Crystal record: Ta2WRu (F-43m)

This crystal was derived from Ta2WMo (F-43m) by replacing Mo by Ru.

How was it computed?
The geometry is from r2SCAN (VASP, 450 eV cutoff) under symmetry constraints. Values from the hybrid HSE06 (VASP) follow a separate relaxation.

Computing times, on virtual CPUs of a shared Intel Xeon server
Method | k-points | One run
r2SCAN (VASP) | 10×10×10 | not given
TPSS (VASP) | 10×10×10 | not given
TM (VASP) | 10×10×10 | not given
HSEsol (VASP) | 8×8×8 | not given
HSE06 (VASP) | 8×8×8 | not given
PBEsol+DMFT (w2dynamics) | 16×16×16 | 5.5 min on 8 CPUs
One run is the wall time to compute the 4-atom cell from scratch, at fixed geometry with those k-points, plus any analysis of its bands, orbitals and charges, which differs between methods. HSEsol (VASP) takes its exact exchange from every second k-point along each axis. HSE06 (VASP) takes its exact exchange from every second k-point along each axis. DMFT's k-points and times are for primitive cells, which can have fewer atoms, and one run covers its bands and all the iterations of its loop.

The thermal expansion is from quasi-harmonic theory to first order, for the perfect crystal. Against 74 measured crystals, r2SCAN's mean coefficient was typically 10% off, and one time in ten 30% or more. PBEsol's was no worse, at 9% and 21%. The phonons were computed in supercells, with k-meshes of their own and a smearing of 0.3 eV. The learned potential's expansion is only a rough guide: typically 10% off PBEsol's, and at times a third or more. A metal's electrons add a small part, which the learned potential leaves out. The heat capacity is that of harmonic phonons and any free electrons at the static lattice, with the work of expansion. Against 65 measured crystals, the heat capacity in r2SCAN or PBEsol was typically 1.5% off, and one time in ten 5% or more. HSE06 tends to make a metal's bands too wide and its moments too large, so a GGA is often nearer to measurement.

What does the calculation predict?
Method | Formation energy (eV/atom) | Volume per atom (Å³) | Mean linear thermal expansion coefficient at 300 K (10⁻⁶/K) | Heat capacity at constant pressure at 300 K (J/(K·mol of atoms))
r2SCAN | −0.082 | 16.22 | 5.84 | 24.4
HSE06 | −0.126 | 16.00 | n/a | n/a

It has no band gap in r2SCAN, and the states at the Fermi level are mainly Ru d, Ta d and W d. It has none in HSEsol or HSE06 either. Dynamical mean-field theory (PBEsol+DMFT in w2dynamics; U = 4.7 eV and J = 0.62 eV on Ru d) describes the paramagnet at 600 K. Such results depend on U and J. The paramagnet is a Fermi liquid. It has a mass enhancement of 1.1 and no large unscreened d moment.

What is known of its stability?
At 0 K, r2SCAN finds no imaginary vibration at the zone centre.

Where are the atoms?
{"space_group": "F-43m (No. 216)", "abc_angstrom": [6.378, 6.378, 6.378], "angles": [90, 90, 90], "sites": [["Ru", "4d", 0.25, 0.25, 0.75], ["Ta", "4a", 0, 0, 0], ["Ta", "4c", 0.25, 0.25, 0.25], ["W", "4b", 0, 0, 0.5]]}